Relaxed structures: FeNi2InC

One point defect at a time was put into FeNi2InC: C vacancy; In-on-Fe antisite; In vacancy. The perfect cell has 30 atoms. Its lattice was held, and the atoms relaxed.

FeNi2InC (P4/mmm), spin-polarized, not the ground state, relaxed in r2SCAN:
{"group": "P4/mmm", "cell": {"a": 3.854, "c": 3.892}, "sites": [["C", "1b", 0, 0, 0.5], ["Fe", "1a", 0, 0, 0], ["In", "1c", 0.5, 0.5, 0], ["Ni", "2e", 0, 0.5, 0.5]]}

FeNi2InC (P4/mmm), spin-polarized, not the ground state, relaxed in PBEsol:
{"group": "P4/mmm", "cell": {"a": 3.846, "c": 3.76}, "sites": [["C", "1b", 0, 0, 0.5], ["Fe", "1a", 0, 0, 0], ["In", "1c", 0.5, 0.5, 0], ["Ni", "2e", 0, 0.5, 0.5]]}

A neutral C vacancy in FeNi2InC (P4/mmm), 30-atom cell, spin-polarized, not the ground state, relaxed in r2SCAN:
{"group": "C2/m", "cell": {"a": 10.955, "b": 7.708, "c": 8.686, "beta": 108.95}, "sites": [["C", "2d", 0, 0.5, 0.5], ["C", "4i", 0.1643, 0, 0.1719], ["C", "4i", 0.1705, 0.5, 0.1688], ["Fe", "4i", 0.083, 0, 0.3382], ["Fe", "4i", 0.0836, 0.5, 0.3318], ["Fe", "4i", 0.25, 0.5, 0.9962], ["In", "4f", 0.25, 0.25, 0.5], ["In", "8j", 0.0842, 0.2484, 0.8295], ["Ni", "2a", 0, 0, 0], ["Ni", "2b", 0, 0.5, 0], ["Ni", "4h", 0, 0.2498, 0.5], ["Ni", "4i", 0.1647, 0, 0.6651], ["Ni", "4i", 0.1666, 0.5, 0.665], ["Ni", "8j", 0.1626, 0.2508, 0.1632]]}

A neutral C vacancy in FeNi2InC (P4/mmm), 30-atom cell, spin-polarized, not the ground state, relaxed in PBEsol (doubtful):
{"group": "C2/m", "cell": {"a": 10.757, "b": 7.692, "c": 8.446, "beta": 107.26}, "sites": [["C", "2d", 0, 0.5, 0.5], ["C", "4i", 0.1632, 0, 0.1738], ["C", "4i", 0.1715, 0.5, 0.1686], ["Fe", "4i", 0.083, 0.5, 0.3312], ["Fe", "4i", 0.083, 0, 0.3363], ["Fe", "4i", 0.2495, 0, 0.0034], ["In", "4f", 0.25, 0.25, 0.5], ["In", "8j", 0.0826, 0.2488, 0.8302], ["Ni", "2a", 0, 0, 0], ["Ni", "2b", 0, 0.5, 0], ["Ni", "4h", 0, 0.2477, 0.5], ["Ni", "4i", 0.1631, 0, 0.664], ["Ni", "4i", 0.1661, 0.5, 0.665], ["Ni", "8j", 0.1667, 0.2511, 0.1653]]}

A neutral In-on-Fe antisite in FeNi2InC (P4/mmm), 30-atom cell, spin-polarized, not the ground state, relaxed in r2SCAN:
{"group": "C2/m", "cell": {"a": 10.955, "b": 7.708, "c": 8.686, "beta": 108.95}, "sites": [["C", "4i", 0.0823, 0.5, 0.8335], ["C", "4i", 0.0933, 0, 0.8149], ["C", "4i", 0.2481, 0.5, 0.5071], ["Fe", "2b", 0, 0.5, 0], ["Fe", "4i", 0.1623, 0, 0.6507], ["Fe", "4i", 0.1658, 0.5, 0.6681], ["In", "2a", 0, 0, 0], ["In", "4h", 0, 0.2535, 0.5], ["In", "8j", 0.1753, 0.2632, 0.1765], ["Ni", "4f", 0.25, 0.25, 0.5], ["Ni", "4i", 0.0826, 0, 0.3294], ["Ni", "4i", 0.0831, 0.5, 0.3336], ["Ni", "4i", 0.2491, 0, 0.0025], ["Ni", "8j", 0.0837, 0.2498, 0.8364]]}

A neutral In-on-Fe antisite in FeNi2InC (P4/mmm), 30-atom cell, spin-polarized, not the ground state, relaxed in PBEsol:
{"group": "C2/m", "cell": {"a": 10.757, "b": 7.692, "c": 8.446, "beta": 107.26}, "sites": [["C", "4i", 0.0822, 0.5, 0.834], ["C", "4i", 0.0951, 0, 0.8165], ["C", "4i", 0.2487, 0.5, 0.5089], ["Fe", "2b", 0, 0.5, 0], ["Fe", "4i", 0.1619, 0, 0.6487], ["Fe", "4i", 0.1648, 0.5, 0.6666], ["In", "2a", 0, 0, 0], ["In", "4h", 0, 0.2536, 0.5], ["In", "8j", 0.174, 0.2633, 0.1754], ["Ni", "4f", 0.25, 0.25, 0.5], ["Ni", "4i", 0.0811, 0, 0.3304], ["Ni", "4i", 0.0825, 0.5, 0.3356], ["Ni", "4i", 0.2497, 0.5, 0.9979], ["Ni", "8j", 0.0847, 0.2501, 0.8309]]}

A neutral In vacancy in FeNi2InC (P4/mmm), 30-atom cell, spin-polarized, not the ground state, relaxed in r2SCAN:
{"group": "C2/m", "cell": {"a": 10.955, "b": 7.708, "c": 8.686, "beta": 108.95}, "sites": [["C", "4f", 0.25, 0.25, 0.5], ["C", "8j", 0.0818, 0.2521, 0.8305], ["Fe", "4g", 0, 0.2492, 0], ["Fe", "8j", 0.1648, 0.2522, 0.6654], ["In", "2c", 0, 0, 0.5], ["In", "4i", 0.168, 0.5, 0.169], ["In", "4i", 0.1693, 0, 0.1669], ["Ni", "4e", 0.25, 0.25, 0], ["Ni", "4i", 0.0804, 0, 0.8321], ["Ni", "4i", 0.0806, 0.5, 0.8344], ["Ni", "4i", 0.247, 0, 0.4983], ["Ni", "8j", 0.085, 0.2473, 0.3325]]}

A neutral In vacancy in FeNi2InC (P4/mmm), 30-atom cell, spin-polarized, not the ground state, relaxed in PBEsol (doubtful):
{"group": "C2/m", "cell": {"a": 10.757, "b": 7.692, "c": 8.446, "beta": 107.26}, "sites": [["C", "4f", 0.25, 0.25, 0.5], ["C", "8j", 0.083, 0.2516, 0.8298], ["Fe", "4g", 0, 0.2495, 0], ["Fe", "8j", 0.1708, 0.2426, 0.6701], ["In", "2c", 0, 0, 0.5], ["In", "4i", 0.1636, 0.5, 0.1636], ["In", "4i", 0.1672, 0, 0.1732], ["Ni", "4e", 0.25, 0.25, 0], ["Ni", "4i", 0.0821, 0.5, 0.8239], ["Ni", "4i", 0.0856, 0, 0.8378], ["Ni", "4i", 0.2421, 0.5, 0.4975], ["Ni", "8j", 0.081, 0.2565, 0.3384]]}
